Mg2Cd4S2Te3Se (C2)

Mg2Cd4S2Te3Se was built from MgCd2SSe2 (Immm; itself made from CdSe by substitution) by replacing 75% of the Se by Te in an ordered pattern.

How was it computed?
r2SCAN: meta-GGA DFT (VASP), gave the structure
HSE06: hybrid DFT (VASP), at the r2SCAN geometry
PBEsol: plane-wave DFT (VASP), relaxed for itself

Computing times, on virtual CPUs of a shared Intel Xeon server
Method | k-points | One run
r2SCAN (VASP) | 6×5×6 | not given
r2SCAN (GPAW) | 6×5×6 | 14 min on 8 CPUs
PBEsol (VASP) | 6×5×6 | not given
HSE06 (VASP) | 3×3×3 | not given
One run is the wall time to compute the 12-atom cell from scratch, at fixed geometry with those k-points, plus any analysis of its bands, orbitals and charges, which differs between methods.

A machine-learned potential finds that this structure, once disturbed, distorts and gains at least 104 meV per atom. Spin-orbit coupling is left out of the properties listed below, though the crystal holds Te. The formation energy's elemental references include the S8 molecule.

Where are the atoms?
Monoclinic, C2 (No. 5), with a = 7.032 Å, b = 12.442 Å, c = 7.044 Å, β = 109.1°
Mg 4c (0.240, 0.2436, 0.744)
S 2b (0, 0.7566, 1/2), 2a (0, 0.2438, 0)
Te 2b (0, 0.4255, 1/2), 2a (0, 0.9076, 0), 2a (0, 0.5797, 0)
Se 2b (0, 0.1029, 1/2)
Cd 4c (0.249, 0.3968, 0.249), 4c (0.241, 0.1015, 0.256)

What does the calculation predict?
Property | r2SCAN | HSE06 | PBEsol
Band gap (eV) | 0.10 | 0.34 | 0.00
Formation energy (eV/atom) | −0.729 | n/a | −0.568
Volume per atom (Å³) | 24.26 | n/a | 23.53

The r2SCAN gap is so narrow that the bands may be crossed or inverted.

What is known of its stability?
At 0 K, PBEsol finds a vibration that is very soft or unstable.